Relaxed structures: CdZnSSe

In CdZnSSe, one Zn atom in 8 (next to 4 S) was replaced by B, Al or Ga. All runs used one cell of 32 atoms, in which the atoms and the lattice relaxed.

CdZnSSe (R3m), relaxed in r2SCAN:
{"group": "R3m", "cell": {"a": 4.044, "c": 40.588}, "sites": [["Cd", "3a", 0, 0, 0.0075], ["Cd", "3a", 0, 0, 0.2483], ["S", "3a", 0, 0, 0.0698], ["S", "3a", 0, 0, 0.8107], ["Se", "3a", 0, 0, 0.3128], ["Se", "3a", 0, 0, 0.5539], ["Zn", "3a", 0, 0, 0.4938], ["Zn", "3a", 0, 0, 0.7532]]}

CdZnSSe (R3m), relaxed in PBEsol:
{"group": "R3m", "cell": {"a": 4.014, "c": 40.268}, "sites": [["Cd", "3a", 0, 0, 0.0076], ["Cd", "3a", 0, 0, 0.2484], ["S", "3a", 0, 0, 0.0698], ["S", "3a", 0, 0, 0.8107], ["Se", "3a", 0, 0, 0.3129], ["Se", "3a", 0, 0, 0.554], ["Zn", "3a", 0, 0, 0.4936], ["Zn", "3a", 0, 0, 0.7531]]}

B substituting for Zn (next to 4 S) in CdZnSSe (R3m), 1 in 8, relaxed in r2SCAN:
{"group": "R3", "cell": {"a": 8.305, "c": 39.491}, "sites": [["B", "3a", 0, 0, 0.7545], ["Cd", "3a", 0, 0, 0.0005], ["Cd", "3a", 0, 0, 0.2528], ["Cd", "9b", 0.0013, 0.4968, 0.2451], ["Cd", "9b", 0.1699, 0.3483, 0.3422], ["S", "3a", 0, 0, 0.0666], ["S", "3a", 0, 0, 0.8053], ["S", "9b", 0.0016, 0.4987, 0.8102], ["S", "9b", 0.1965, 0.408, 0.4064], ["Se", "3a", 0, 0, 0.3215], ["Se", "3a", 0, 0, 0.5521], ["Se", "9b", 0.0051, 0.5065, 0.3119], ["Se", "9b", 0.1662, 0.8264, 0.8878], ["Zn", "3a", 0, 0, 0.4903], ["Zn", "9b", 0.0001, 0.5022, 0.4927], ["Zn", "9b", 0.0384, 0.2706, 0.0911]]}

B substituting for Zn (next to 4 S) in CdZnSSe (R3m), 1 in 8, relaxed in PBEsol:
{"group": "R3", "cell": {"a": 8.253, "c": 39.042}, "sites": [["B", "3a", 0, 0, 0.7542], ["Cd", "3a", 0, 0, 0.0005], ["Cd", "3a", 0, 0, 0.2527], ["Cd", "9b", 0.0008, 0.4966, 0.245], ["Cd", "9b", 0.1689, 0.3483, 0.3422], ["S", "3a", 0, 0, 0.0664], ["S", "3a", 0, 0, 0.8054], ["S", "9b", 0.0007, 0.4994, 0.8104], ["S", "9b", 0.199, 0.4071, 0.4066], ["Se", "3a", 0, 0, 0.3213], ["Se", "3a", 0, 0, 0.5524], ["Se", "9b", 0.0053, 0.5074, 0.312], ["Se", "9b", 0.1664, 0.8262, 0.8878], ["Zn", "3a", 0, 0, 0.4901], ["Zn", "9b", 0.0004, 0.5016, 0.4922], ["Zn", "9b", 0.0336, 0.2683, 0.0913]]}

Al substituting for Zn (next to 4 S) in CdZnSSe (R3m), 1 in 8, relaxed in r2SCAN:
{"group": "R3m", "cell": {"a": 8.146, "c": 40.605}, "sites": [["Al", "3a", 0, 0, 0.7535], ["Cd", "3a", 0, 0, 0.0064], ["Cd", "3a", 0, 0, 0.2491], ["Cd", "9b", 0.0003, 0.5002, 0.2477], ["Cd", "9b", 0.1685, 0.3371, 0.3404], ["S", "3a", 0, 0, 0.0691], ["S", "3a", 0, 0, 0.8097], ["S", "9b", 0.1667, 0.3335, 0.1441], ["S", "9b", 0.1726, 0.3453, 0.4039], ["Se", "3a", 0, 0, 0.3143], ["Se", "3a", 0, 0, 0.5537], ["Se", "9b", 0.1667, 0.3334, 0.6458], ["Se", "9b", 0.1672, 0.3344, 0.8872], ["Zn", "3a", 0, 0, 0.4938], ["Zn", "9b", 0.0086, 0.5043, 0.7536], ["Zn", "9b", 0.1702, 0.3404, 0.8273]]}

Al substituting for Zn (next to 4 S) in CdZnSSe (R3m), 1 in 8, relaxed in PBEsol:
{"group": "R3m", "cell": {"a": 8.09, "c": 40.241}, "sites": [["Al", "3a", 0, 0, 0.2469], ["Cd", "3a", 0, 0, 0.751], ["Cd", "3a", 0, 0, 0.9933], ["Cd", "9b", 0.0035, 0.5018, 0.993], ["Cd", "9b", 0.1668, 0.3335, 0.0855], ["S", "3a", 0, 0, 0.19], ["S", "3a", 0, 0, 0.9308], ["S", "9b", 0.0003, 0.5002, 0.1891], ["S", "9b", 0.0083, 0.5041, 0.9296], ["Se", "3a", 0, 0, 0.4461], ["Se", "3a", 0, 0, 0.6858], ["Se", "9b", 0.0005, 0.5003, 0.6874], ["Se", "9b", 0.0009, 0.5005, 0.4459], ["Zn", "3a", 0, 0, 0.5063], ["Zn", "9b", 0.0064, 0.5032, 0.5062], ["Zn", "9b", 0.1704, 0.3408, 0.5799]]}

Ga substituting for Zn (next to 4 S) in CdZnSSe (R3m), 1 in 8, relaxed in r2SCAN:
{"group": "R3m", "cell": {"a": 8.155, "c": 40.437}, "sites": [["Cd", "3a", 0, 0, 0.0079], ["Cd", "3a", 0, 0, 0.2467], ["Cd", "9b", 0.0002, 0.5001, 0.2486], ["Cd", "9b", 0.003, 0.5015, 0.0069], ["Ga", "3a", 0, 0, 0.7505], ["S", "3a", 0, 0, 0.0705], ["S", "3a", 0, 0, 0.8098], ["S", "9b", 0.0113, 0.5057, 0.0698], ["S", "9b", 0.1667, 0.3334, 0.1446], ["Se", "3a", 0, 0, 0.3118], ["Se", "3a", 0, 0, 0.5546], ["Se", "9b", 0.0028, 0.5014, 0.554], ["Se", "9b", 0.1669, 0.3339, 0.6468], ["Zn", "3a", 0, 0, 0.4942], ["Zn", "9b", 0.1668, 0.3336, 0.087], ["Zn", "9b", 0.1677, 0.3354, 0.8271]]}

Ga substituting for Zn (next to 4 S) in CdZnSSe (R3m), 1 in 8, relaxed in PBEsol:
{"group": "R3m", "cell": {"a": 8.094, "c": 40.142}, "sites": [["Cd", "3a", 0, 0, 0.0078], ["Cd", "3a", 0, 0, 0.2471], ["Cd", "9b", 0.0004, 0.5002, 0.2485], ["Cd", "9b", 0.0024, 0.5012, 0.0069], ["Ga", "3a", 0, 0, 0.7508], ["S", "3a", 0, 0, 0.0703], ["S", "3a", 0, 0, 0.8103], ["S", "9b", 0.0095, 0.5048, 0.0697], ["S", "9b", 0.1667, 0.3334, 0.1446], ["Se", "3a", 0, 0, 0.312], ["Se", "3a", 0, 0, 0.5546], ["Se", "9b", 0.0024, 0.5012, 0.5542], ["Se", "9b", 0.1669, 0.3339, 0.6467], ["Zn", "3a", 0, 0, 0.494], ["Zn", "9b", 0.0009, 0.5004, 0.7534], ["Zn", "9b", 0.1679, 0.3358, 0.827]]}
